Relaxed structures: GeSi4

In GeSi4, every Ge atom was replaced by C or Sn. Each began in the structure of GeSi4, and the atoms and the lattice relaxed within its symmetry.

CSi4 (R3m), relaxed in PBEsol (VASP):
{"group": "R3m", "cell": {"a": 3.482, "c": 44.83}, "sites": [["C", "3a", 0, 0, 0.7476], ["C", "3a", 0, 0, 0.9513], ["Si", "3a", 0, 0, 0.093], ["Si", "3a", 0, 0, 0.1453], ["Si", "3a", 0, 0, 0.2966], ["Si", "3a", 0, 0, 0.3488], ["Si", "3a", 0, 0, 0.501], ["Si", "3a", 0, 0, 0.5527], ["Si", "3a", 0, 0, 0.705], ["Si", "3a", 0, 0, 0.9087]]}

SnSi4 (R3m), held on the lattice of GeSi4, relaxed in PBEsol (VASP):
{"group": "R3m", "cell": {"a": 3.874, "c": 47.387}, "sites": [["Si", "3a", 0, 0, 0.1048], ["Si", "3a", 0, 0, 0.1527], ["Si", "3a", 0, 0, 0.3025], ["Si", "3a", 0, 0, 0.3503], ["Si", "3a", 0, 0, 0.4999], ["Si", "3a", 0, 0, 0.5482], ["Si", "3a", 0, 0, 0.6977], ["Si", "3a", 0, 0, 0.8953], ["Sn", "3a", 0, 0, 0.7504], ["Sn", "3a", 0, 0, 0.948]]}
